Relaxed structures: TiSe

A uniaxial stress strained TiSe along [001]. Positive strain is tensile. The atoms and the rest of the lattice relaxed, so that the only stress is the imposed one.

TiSe (Pnma), -1.6% uniaxial strain along [001], relaxed in r2SCAN (VASP):
{"group": "Pnma", "cell": {"a": 6.514, "b": 3.486, "c": 6.139}, "sites": [["Se", "4c", 0.2175, 0.25, 0.5826], ["Ti", "4c", 0.006, 0.25, 0.1941]]}

TiSe (Pnma), -1.6% uniaxial strain along [001], relaxed in PBEsol (VASP):
{"group": "Pnma", "cell": {"a": 6.463, "b": 3.416, "c": 6.077}, "sites": [["Se", "4c", 0.2179, 0.25, 0.5789], ["Ti", "4c", 0.0068, 0.25, 0.1976]]}

TiSe (Pnma), -0.8% uniaxial strain along [001], relaxed in r2SCAN (VASP):
{"group": "Pnma", "cell": {"a": 6.49, "b": 3.482, "c": 6.188}, "sites": [["Se", "4c", 0.2169, 0.25, 0.5823], ["Ti", "4c", 0.0057, 0.25, 0.1931]]}

TiSe (Pnma), -0.8% uniaxial strain along [001], relaxed in PBEsol (VASP):
{"group": "Pnma", "cell": {"a": 6.431, "b": 3.413, "c": 6.126}, "sites": [["Se", "4c", 0.2165, 0.25, 0.5782], ["Ti", "4c", 0.0069, 0.25, 0.1962]]}

TiSe (Pnma), +0.8% uniaxial strain along [001], relaxed in r2SCAN (VASP):
{"group": "Pnma", "cell": {"a": 6.442, "b": 3.478, "c": 6.288}, "sites": [["Se", "4c", 0.2156, 0.25, 0.5821], ["Ti", "4c", 0.005, 0.25, 0.1912]]}

TiSe (Pnma), +0.8% uniaxial strain along [001], relaxed in PBEsol (VASP):
{"group": "Pnma", "cell": {"a": 6.369, "b": 3.409, "c": 6.225}, "sites": [["Se", "4c", 0.2144, 0.25, 0.5771], ["Ti", "4c", 0.0066, 0.25, 0.1942]]}

TiSe (Pnma), +1.6% uniaxial strain along [001], relaxed in r2SCAN (VASP):
{"group": "Pnma", "cell": {"a": 6.419, "b": 3.476, "c": 6.338}, "sites": [["Se", "4c", 0.2152, 0.25, 0.5822], ["Ti", "4c", 0.0045, 0.25, 0.1903]]}

TiSe (Pnma), +1.6% uniaxial strain along [001], relaxed in PBEsol (VASP):
{"group": "Pnma", "cell": {"a": 6.338, "b": 3.407, "c": 6.274}, "sites": [["Se", "4c", 0.2137, 0.25, 0.5767], ["Ti", "4c", 0.0064, 0.25, 0.1936]]}

TiSe (Pnma), +1.6% uniaxial strain along [001], other dimensions held, relaxed in r2SCAN (VASP):
{"group": "Pnma", "cell": {"a": 6.466, "b": 3.481, "c": 6.338}, "sites": [["Se", "4c", 0.2161, 0.25, 0.5824], ["Ti", "4c", 0.0044, 0.25, 0.1904]]}

TiSe (Pnma), +1.6% uniaxial strain along [001], other dimensions held, relaxed in PBEsol (VASP):
{"group": "Pnma", "cell": {"a": 6.4, "b": 3.411, "c": 6.274}, "sites": [["Se", "4c", 0.2148, 0.25, 0.577], ["Ti", "4c", 0.0063, 0.25, 0.1936]]}
